Trigonal PdInNiSn2 from first principles

PdInNiSn2 was derived from PdAuNiSn2 (P3m1; itself made from Pd2AuSn2 by substitution) by replacing Au by In.

Structure relaxed by r2SCAN in our DFT code. Relaxed separately: the hybrid HSE06 (our DFT code), PBEsol (our DFT code) and the machine-learned potential SevenNet-0.

Computing times, on virtual CPUs of a shared AMD EPYC server
Method | k-points | One run
r2SCAN (our DFT code) | 9×9×7 | 70 s on 1 CPU
r2SCAN (VASP) | 9×9×7 | not given
PBEsol (our DFT code) | 9×9×7 | 46 s on 1 CPU
r2SCAN (our DFT code, second run) | 9×9×7 | 2.3 min on 1 CPU
rMS-RPBEl (VASP) | 9×9×7 | not given
HSE06 (our DFT code) | 7×7×6 | 75 s on 4 CPUs
HISS (our DFT code) | 7×7×6 | 68 s on 4 CPUs
SevenNet-0 | n/a | under 1 s on 1 CPU
One run is the wall time to compute the 5-atom cell from scratch, at fixed geometry with those k-points, plus any analysis of its bands, orbitals and charges, which differs between methods.

The properties listed below are for a state with no moment on Ni. HSE06 tends to make a metal's bands too wide and its moments too large, so a GGA is often nearer to measurement. The density of states is a broadened average over interpolated bands, and can be 20% or more from the value at the Fermi level itself.

The crystal is trigonal (P3m1). Its primitive cell in fractional coordinates:
a, b, c = 4.465, 4.465, 5.655 Å; α, β, γ = 90°, 90°, 120°
Ni 0.6667 0.3333 0.4789
Pd 0 0 0.8198
Sn 0 0 0.3089
Sn 0.3333 0.6667 0.6376
In 0.6667 0.3333 0.0048

Formation energy (eV/atom): r2SCAN gives −0.198, HSE06 gives −0.309, PBEsol gives −0.258, SevenNet-0 gives −0.285
Volume per atom (Å³): r2SCAN gives 19.52, HSE06 gives 19.41, PBEsol gives 19.20, SevenNet-0 gives 19.93
Bulk modulus (GPa): HSE06 gives 96, PBEsol gives 101, SevenNet-0 gives 87
Density of states at E_F (states/eV per atom): r2SCAN gives 0.46, HSE06 gives 0.36, PBEsol gives 0.54
Shear modulus (GPa): SevenNet-0 gives 9
Debye temperature from elasticity (K): SevenNet-0 gives 131
Highest phonon at Γ (cm⁻¹): r2SCAN gives 156, HSE06 gives 163, PBEsol gives 169, SevenNet-0 gives 139

It has no band gap in r2SCAN. It has none in HSE06 or HISS either. Local-orbital PBEsol in the program SIESTA disagrees on the Debye temperature from elasticity, giving 192 K.

At 0 K, r2SCAN finds no imaginary vibration at the zone centre.